Relaxed structures: Nb2MoN3

In Nb2MoN3, every Mo atom was replaced by Al, Cr or Ta. Each began in the structure of Nb2MoN3, and the atoms and the lattice relaxed within its symmetry.

Nb2MoN3 (P-6m2), relaxed in PBEsol (VASP):
{"group": "P-6m2", "cell": {"a": 2.941, "c": 16.388}, "sites": [["Mo", "2i", "2/3", "1/3", 0.1659], ["N", "2g", 0, 0, 0.0841], ["N", "2g", 0, 0, 0.2465], ["N", "2g", 0, 0, 0.4155], ["Nb", "1c", "1/3", "2/3", 0], ["Nb", "1f", "2/3", "1/3", 0.5], ["Nb", "2h", "1/3", "2/3", 0.3317]]}

Nb2TaN3 (P-6m2), relaxed in PBEsol (VASP):
{"group": "P-6m2", "cell": {"a": 2.955, "c": 16.563}, "sites": [["N", "2g", 0, 0, 0.0839], ["N", "2g", 0, 0, 0.2499], ["N", "2g", 0, 0, 0.4168], ["Nb", "1c", "1/3", "2/3", 0], ["Nb", "1f", "2/3", "1/3", 0.5], ["Nb", "2h", "1/3", "2/3", 0.334], ["Ta", "2i", "2/3", "1/3", 0.167]]}

Nb2CrN3 (P-6m2), held on the lattice of Nb2MoN3, spin-polarized, relaxed in PBEsol (VASP):
{"group": "P-6m2", "cell": {"a": 2.941, "c": 16.388}, "sites": [["Cr", "2i", "2/3", "1/3", 0.1626], ["N", "2g", 0, 0, 0.0855], ["N", "2g", 0, 0, 0.2401], ["N", "2g", 0, 0, 0.413], ["Nb", "1c", "1/3", "2/3", 0], ["Nb", "1f", "2/3", "1/3", 0.5], ["Nb", "2h", "1/3", "2/3", 0.3251]]}
